Crystal record: SrCdSn2P4 (I-4)

This crystal was built from MgCdSn2P4 (I-4) by replacing Mg by Sr.

Method
Structure relaxed by r2SCAN in our DFT code. Also run on that structure: the hybrid HSE06 (our DFT code). Relaxed separately: PBEsol (our DFT code).

Computing times, on virtual CPUs of a shared AMD EPYC server
Method | k-points | One run
r2SCAN (our DFT code) | 6×6×6 | 81 s on 1 CPU
PBEsol (our DFT code) | 6×6×6 | 59 s on 1 CPU
MN15-L (VASP) | 6×6×6 | not given
r2SCAN+D3(BJ)-ATM (our DFT code) | 6×6×6 | 41 s on 1 CPU
HSE06 (our DFT code) | 3×3×3 | 51 s on 1 CPU
CAM-B3LYP (our DFT code) | 3×3×3 | 84 s on 1 CPU
One run is the wall time to compute the 8-atom cell from scratch, at fixed geometry with those k-points, plus any analysis of its bands, orbitals and charges, which differs between methods.

A machine-learned potential finds that this structure, once disturbed, distorts and gains at least 9 meV per atom. The formation energy's elemental references include orthorhombic P.

Structure
Tetragonal, I-4 (No. 82), with a = 6.462 Å, c = 10.747 Å
Sr 2a (0, 0, 0)
P 8g (0.214, 0.230, 0.3643)
Cd 2d (1/2, 0, 1/4)
Sn 2b (0, 0, 1/2), 2c (0, 1/2, 1/4)

Sr has 4 P at 2.93 Å; Cd has 4 P at 2.67 Å; Sn has 4 P at 2.50 to 2.54 Å.

Properties
Property | r2SCAN | HSE06 | PBEsol
Band gap (eV) | 0.63 | 0.98 | 0.33
Formation energy (eV/atom) | −0.322 | n/a | −0.213
Volume per atom (Å³) | 28.05 | n/a | 27.59
Bulk modulus (GPa) | n/a | n/a | 46
Harmonic-mean electron mass (m_e) | 0.104 | n/a | 0.072
Harmonic-mean hole mass (m_e) | 0.26 | n/a | n/a

In r2SCAN the gap is direct; the valence edge is mainly P p; the conduction edge is mainly P s, Cd s and Sn s. CAM-B3LYP typically makes a semiconductor's gap 2.5 eV too wide. The hybrid CAM-B3LYP in our DFT code disagrees on the band gap, giving 3.29 eV.

Stability
At 0 K, r2SCAN finds no imaginary vibration at the zone centre, though the machine-learned potential PET-OMat-S finds a vibration that is very soft or unstable.